Relaxed structures: NiCu2

In NiCu2, every Cu atom was replaced by Al or Ru. Each began in the structure of NiCu2, and the atoms and the lattice relaxed within its symmetry.

NiCu2 (P-3m1), relaxed in optB88-vdW (VASP):
{"group": "P-3m1", "cell": {"a": 2.528, "c": 6.217}, "sites": [["Cu", "2d", "1/3", "2/3", 0.3302], ["Ni", "1a", 0, 0, 0]]}

NiCu2 (P-3m1), relaxed in SG4 (VASP):
{"group": "P-3m1", "cell": {"a": 2.491, "c": 6.129}, "sites": [["Cu", "2d", "1/3", "2/3", 0.6694], ["Ni", "1a", 0, 0, 0]]}

NiAl2 (P-3m1), relaxed in SG4 (VASP):
{"group": "P-3m1", "cell": {"a": 2.779, "c": 6.061}, "sites": [["Al", "2d", "1/3", "2/3", 0.3068], ["Ni", "1a", 0, 0, 0]]}

NiAl2 (P-3m1), relaxed in r2SCAN+rVV10 (our DFT code):
{"group": "P-3m1", "cell": {"a": 2.765, "c": 6.058}, "sites": [["Al", "2d", "1/3", "2/3", 0.6927], ["Ni", "1a", 0, 0, 0]]}

NiRu2 (P-3m1), relaxed in r2SCAN (our DFT code):
{"group": "P-3m1", "cell": {"a": 2.642, "c": 6.318}, "sites": [["Ni", "1a", 0, 0, 0], ["Ru", "2d", "1/3", "2/3", 0.3335]]}

NiRu2 (P-3m1), relaxed in optB88-vdW (VASP):
{"group": "P-3m1", "cell": {"a": 2.661, "c": 6.367}, "sites": [["Ni", "1a", 0, 0, 0], ["Ru", "2d", "1/3", "2/3", 0.3341]]}

NiRu2 (P-3m1), relaxed in SG4 (VASP):
{"group": "P-3m1", "cell": {"a": 2.631, "c": 6.302}, "sites": [["Ni", "1a", 0, 0, 0], ["Ru", "2d", "1/3", "2/3", 0.3335]]}

NiRu2 (P-3m1), relaxed in r2SCAN+rVV10 (our DFT code):
{"group": "P-3m1", "cell": {"a": 2.634, "c": 6.299}, "sites": [["Ni", "1a", 0, 0, 0], ["Ru", "2d", "1/3", "2/3", 0.6669]]}

NiRu2 (P-3m1), held on the lattice of NiCu2, relaxed in r2SCAN (our DFT code):
{"group": "P-3m1", "cell": {"a": 2.494, "c": 6.14}, "sites": [["Ni", "1a", 0, 0, 0], ["Ru", "2d", "1/3", "2/3", 0.6709]]}

NiRu2 (P-3m1), held on the lattice of NiCu2, relaxed in PBEsol (our DFT code):
{"group": "P-3m1", "cell": {"a": 2.487, "c": 6.119}, "sites": [["Ni", "1a", 0, 0, 0], ["Ru", "2d", "1/3", "2/3", 0.6708]]}

NiRu2 (P-3m1), held on the lattice of NiCu2, relaxed in SG4 (VASP):
{"group": "P-3m1", "cell": {"a": 2.491, "c": 6.129}, "sites": [["Ni", "1a", 0, 0, 0], ["Ru", "2d", "1/3", "2/3", 0.3293]]}

NiRu2 (P-3m1), held on the lattice of NiCu2, relaxed in r2SCAN+rVV10 (our DFT code):
{"group": "P-3m1", "cell": {"a": 2.484, "c": 6.116}, "sites": [["Ni", "1a", 0, 0, 0], ["Ru", "2d", "1/3", "2/3", 0.6712]]}
